Relaxed structures: SnPt3S4Se4

One point defect at a time was put into SnPt3S4Se4: Sn-on-S antisite (site 1 of 2); Pt-on-S antisite (site 1 of 2); S-on-Se antisite (next to 3 Pt). The perfect cell has 36 atoms. Its lattice was held, and the atoms relaxed.

A neutral Sn-on-S antisite (site 1 of 2) in SnPt3S4Se4 (P-3m1), 36-atom cell, relaxed in r2SCAN+D3(BJ):
{"group": "P31m", "cell": {"a": 6.336, "c": 21.628}, "sites": [["Pt", "3c", 0, 0.6606, 0.0042], ["Pt", "3c", 0, 0.666, 0.2291], ["Pt", "3c", 0, 0.668, 0.769], ["S", "1a", 0, 0, 0.7127], ["S", "2b", "1/3", "2/3", 0.7139], ["S", "2b", "1/3", "2/3", 0.9503], ["S", "3c", 0, 0.3091, 0.059], ["S", "3c", 0, 0.3318, 0.2846], ["Se", "1a", 0, 0, 0.1683], ["Se", "1a", 0, 0, 0.4237], ["Se", "2b", "1/3", "2/3", 0.1692], ["Se", "2b", "1/3", "2/3", 0.4238], ["Se", "3c", 0, 0.3291, 0.8298], ["Se", "3c", 0, 0.3333, 0.5744], ["Sn", "1a", 0, 0, 0.9337], ["Sn", "3c", 0, 0.6667, 0.499]]}

A neutral Sn-on-S antisite (site 1 of 2) in SnPt3S4Se4 (P-3m1), 36-atom cell, relaxed in rVV10:
{"group": "P31m", "cell": {"a": 6.483, "c": 21.302}, "sites": [["Pt", "3c", 0, 0.6615, 0.0055], ["Pt", "3c", 0, 0.6659, 0.2353], ["Pt", "3c", 0, 0.6681, 0.7624], ["S", "1a", 0, 0, 0.7048], ["S", "2b", "1/3", "2/3", 0.706], ["S", "2b", "1/3", "2/3", 0.95], ["S", "3c", 0, 0.3079, 0.0618], ["S", "3c", 0, 0.3314, 0.2919], ["Se", "1a", 0, 0, 0.1722], ["Se", "1a", 0, 0, 0.42], ["Se", "2b", "1/3", "2/3", 0.1734], ["Se", "2b", "1/3", "2/3", 0.4202], ["Se", "3c", 0, 0.3306, 0.8252], ["Se", "3c", 0, 0.3332, 0.5767], ["Sn", "1a", 0, 0, 0.9322], ["Sn", "3c", 0, 0.6668, 0.4983]]}

A neutral Pt-on-S antisite (site 1 of 2) in SnPt3S4Se4 (P-3m1), 36-atom cell, relaxed in r2SCAN+D3(BJ):
{"group": "P31m", "cell": {"a": 6.336, "c": 21.628}, "sites": [["Pt", "1a", 0, 0, 0.9233], ["Pt", "3c", 0, 0.6661, 0.7725], ["Pt", "3c", 0, 0.6662, 0.9945], ["Pt", "3c", 0, 0.6665, 0.2314], ["S", "1a", 0, 0, 0.7182], ["S", "2b", "1/3", "2/3", 0.7172], ["S", "2b", "1/3", "2/3", 0.9412], ["S", "3c", 0, 0.3224, 0.0478], ["S", "3c", 0, 0.3332, 0.2869], ["Se", "1a", 0, 0, 0.1709], ["Se", "1a", 0, 0, 0.4274], ["Se", "2b", "1/3", "2/3", 0.1709], ["Se", "2b", "1/3", "2/3", 0.4275], ["Se", "3c", 0, 0.3204, 0.8346], ["Se", "3c", 0, 0.3331, 0.5784], ["Sn", "3c", 0, 0.6669, 0.5028]]}

A neutral Pt-on-S antisite (site 1 of 2) in SnPt3S4Se4 (P-3m1), 36-atom cell, relaxed in rVV10:
{"group": "P31m", "cell": {"a": 6.483, "c": 21.302}, "sites": [["Pt", "1a", 0, 0, 0.9232], ["Pt", "3c", 0, 0.6663, 0.997], ["Pt", "3c", 0, 0.6664, 0.2348], ["Pt", "3c", 0, 0.6666, 0.7671], ["S", "1a", 0, 0, 0.711], ["S", "2b", "1/3", "2/3", 0.7108], ["S", "2b", "1/3", "2/3", 0.9421], ["S", "3c", 0, 0.3212, 0.0519], ["S", "3c", 0, 0.333, 0.2918], ["Se", "1a", 0, 0, 0.1721], ["Se", "1a", 0, 0, 0.4237], ["Se", "2b", "1/3", "2/3", 0.1724], ["Se", "2b", "1/3", "2/3", 0.424], ["Se", "3c", 0, 0.3199, 0.8317], ["Se", "3c", 0, 0.3329, 0.5807], ["Sn", "3c", 0, 0.6671, 0.5022]]}

A neutral S-on-Se antisite (next to 3 Pt) in SnPt3S4Se4 (P-3m1), 36-atom cell, relaxed in r2SCAN+D3(BJ):
{"group": "P31m", "cell": {"a": 6.336, "c": 21.628}, "sites": [["Pt", "3c", 0, 0.3294, 0.7657], ["Pt", "3c", 0, 0.3333, 0.2356], ["Pt", "3c", 0, 0.3335, 0.9985], ["S", "1a", 0, 0, 0.0524], ["S", "1a", 0, 0, 0.291], ["S", "1a", 0, 0, 0.8196], ["S", "2b", "1/3", "2/3", 0.0526], ["S", "2b", "1/3", "2/3", 0.291], ["S", "3c", 0, 0.6627, 0.7107], ["S", "3c", 0, 0.6672, 0.9444], ["Se", "1a", 0, 0, 0.5762], ["Se", "2b", "1/3", "2/3", 0.576], ["Se", "2b", "1/3", "2/3", 0.8259], ["Se", "3c", 0, 0.6667, 0.1752], ["Se", "3c", 0, 0.6667, 0.4256], ["Sn", "3c", 0, 0.3333, 0.5008]]}

A neutral S-on-Se antisite (next to 3 Pt) in SnPt3S4Se4 (P-3m1), 36-atom cell, relaxed in rVV10:
{"group": "P31m", "cell": {"a": 6.483, "c": 21.302}, "sites": [["Pt", "3c", 0, 0.3292, 0.7648], ["Pt", "3c", 0, 0.3333, 0.2363], ["Pt", "3c", 0, 0.3335, 0.9989], ["S", "1a", 0, 0, 0.0544], ["S", "1a", 0, 0, 0.2932], ["S", "1a", 0, 0, 0.8201], ["S", "2b", "1/3", "2/3", 0.0546], ["S", "2b", "1/3", "2/3", 0.2933], ["S", "3c", 0, 0.6623, 0.7082], ["S", "3c", 0, 0.6671, 0.9431], ["Se", "1a", 0, 0, 0.5791], ["Se", "2b", "1/3", "2/3", 0.579], ["Se", "2b", "1/3", "2/3", 0.8269], ["Se", "3c", 0, 0.6667, 0.174], ["Se", "3c", 0, 0.6667, 0.4226], ["Sn", "3c", 0, 0.3333, 0.5007]]}
